Relaxed structures: Ag5Si

In Ag5Si, a fraction x of the Si atoms was replaced by Ge. Every composition used one cell of 12 atoms with 2 of these sites, and the atoms and the lattice relaxed.

Ag5Si (Amm2), relaxed in PBEsol (our DFT code):
{"group": "Amm2", "cell": {"a": 4.586, "b": 8.555, "c": 4.966}, "sites": [["Ag", "2b", 0.5, 0, 0.3231], ["Ag", "4d", 0, 0.1668, 0.5001], ["Ag", "4e", 0.5, 0.1624, 0.8365], ["Si", "2a", 0, 0, 0.0039]]}

Ag5Si (Amm2), relaxed in r2SCAN (our DFT code):
{"group": "Amm2", "cell": {"a": 4.647, "b": 8.562, "c": 5.074}, "sites": [["Ag", "2b", 0.5, 0, 0.3182], ["Ag", "4d", 0, 0.168, 0.5007], ["Ag", "4e", 0.5, 0.162, 0.8324], ["Si", "2a", 0, 0, 0.0156]]}

Ag5Si (Amm2), relaxed in MS-B86bl (VASP):
{"group": "Amm2", "cell": {"a": 4.617, "b": 8.572, "c": 5.036}, "sites": [["Ag", "2b", 0.5, 0, 0.3193], ["Ag", "4d", 0, 0.1676, 0.5009], ["Ag", "4e", 0.5, 0.1618, 0.8345], ["Si", "2a", 0, 0, 0.01]]}

Ag5Si (Amm2), relaxed in HSE06 (our DFT code):
{"group": "Amm2", "cell": {"a": 4.677, "b": 8.575, "c": 5.119}, "sites": [["Ag", "2b", 0.5, 0, 0.3153], ["Ag", "4d", 0, 0.1683, 0.5019], ["Ag", "4e", 0.5, 0.1617, 0.8312], ["Si", "2a", 0, 0, 0.0184]]}

Ag5Si (Amm2), relaxed in HSE12 (our DFT code):
{"group": "Amm2", "cell": {"a": 4.682, "b": 8.549, "c": 5.127}, "sites": [["Ag", "2b", 0.5, 0, 0.3139], ["Ag", "4d", 0, 0.1686, 0.5024], ["Ag", "4e", 0.5, 0.1616, 0.8304], ["Si", "2a", 0, 0, 0.0205]]}

Ag5Si (Amm2), relaxed in AM05 (SIESTA):
{"group": "Amm2", "cell": {"a": 4.605, "b": 8.54, "c": 4.993}, "sites": [["Ag", "2b", 0.5, 0, 0.3223], ["Ag", "4d", 0, 0.1671, 0.5019], ["Ag", "4e", 0.5, 0.1628, 0.8342], ["Si", "2a", 0, 0, 0.0055]]}

Ag10SiGe (Imm2), relaxed in r2SCAN (our DFT code):
{"group": "Imm2", "cell": {"a": 8.604, "b": 9.379, "c": 5.074}, "sites": [["Ag", "4c", 0.166, 0.5, 0.5004], ["Ag", "4c", 0.1691, 0, 0.4963], ["Ag", "4d", 0, 0.2513, 0.6779], ["Ag", "8e", 0.1632, 0.2534, 0.1681], ["Ge", "2a", 0, 0, 0.9914], ["Si", "2b", 0, 0.5, 0.987]]}

Ag10SiGe (Imm2), relaxed in MS-B86bl (VASP):
{"group": "Imm2", "cell": {"a": 8.705, "b": 9.332, "c": 4.985}, "sites": [["Ag", "4c", 0.1645, 0.5, 0.5025], ["Ag", "4c", 0.1683, 0, 0.5012], ["Ag", "4d", 0, 0.2506, 0.6709], ["Ag", "8e", 0.1631, 0.2539, 0.1602], ["Ge", "2a", 0, 0, 0.0157], ["Si", "2b", 0, 0.5, 0.9941]]}

Ag10SiGe (Imm2), relaxed in HSE06 (our DFT code):
{"group": "Imm2", "cell": {"a": 8.615, "b": 9.429, "c": 5.128}, "sites": [["Ag", "4c", 0.1664, 0.5, 0.4991], ["Ag", "4c", 0.1694, 0, 0.4952], ["Ag", "4d", 0, 0.2517, 0.6813], ["Ag", "8e", 0.1628, 0.2532, 0.1695], ["Ge", "2a", 0, 0, 0.9874], ["Si", "2b", 0, 0.5, 0.9837]]}

Ag10SiGe (Imm2), relaxed in HSE12 (our DFT code):
{"group": "Imm2", "cell": {"a": 8.599, "b": 9.43, "c": 5.133}, "sites": [["Ag", "4c", 0.1665, 0.5, 0.4987], ["Ag", "4c", 0.1695, 0, 0.4949], ["Ag", "4d", 0, 0.2517, 0.6824], ["Ag", "8e", 0.1626, 0.2532, 0.1699], ["Ge", "2a", 0, 0, 0.9858], ["Si", "2b", 0, 0.5, 0.9826]]}

Ag10SiGe (Imm2), relaxed in AM05 (SIESTA):
{"group": "Imm2", "cell": {"a": 8.578, "b": 9.301, "c": 4.997}, "sites": [["Ag", "4c", 0.1651, 0.5, 0.5002], ["Ag", "4c", 0.1686, 0, 0.4961], ["Ag", "4d", 0, 0.2513, 0.6744], ["Ag", "8e", 0.1641, 0.2533, 0.1666], ["Ge", "2a", 0, 0, 0.9959], ["Si", "2b", 0, 0.5, 0.9961]]}

Ag5Ge (Amm2), relaxed in PBEsol (our DFT code) (doubtful):
{"group": "Amm2", "cell": {"a": 4.678, "b": 8.586, "c": 4.989}, "sites": [["Ag", "2b", 0.5, 0, 0.3288], ["Ag", "4d", 0, 0.1667, 0.5012], ["Ag", "4e", 0.5, 0.1653, 0.8329], ["Ge", "2a", 0, 0, 0.003]]}

Ag5Ge (Amm2), relaxed in r2SCAN (our DFT code):
{"group": "Amm2", "cell": {"a": 4.731, "b": 8.648, "c": 5.074}, "sites": [["Ag", "2b", 0.5, 0, 0.3263], ["Ag", "4d", 0, 0.1671, 0.5023], ["Ag", "4e", 0.5, 0.1648, 0.8313], ["Ge", "2a", 0, 0, 0.0066]]}

Ag5Ge (Amm2), relaxed in HSE06 (our DFT code):
{"group": "Amm2", "cell": {"a": 4.757, "b": 8.668, "c": 5.128}, "sites": [["Ag", "2b", 0.5, 0, 0.3232], ["Ag", "4d", 0, 0.1674, 0.5034], ["Ag", "4e", 0.5, 0.1642, 0.8302], ["Ge", "2a", 0, 0, 0.0095]]}

Ag5Ge (Amm2), relaxed in HSE12 (our DFT code):
{"group": "Amm2", "cell": {"a": 4.752, "b": 8.649, "c": 5.14}, "sites": [["Ag", "2b", 0.5, 0, 0.3217], ["Ag", "4d", 0, 0.1675, 0.5039], ["Ag", "4e", 0.5, 0.1639, 0.8295], ["Ge", "2a", 0, 0, 0.0116]]}
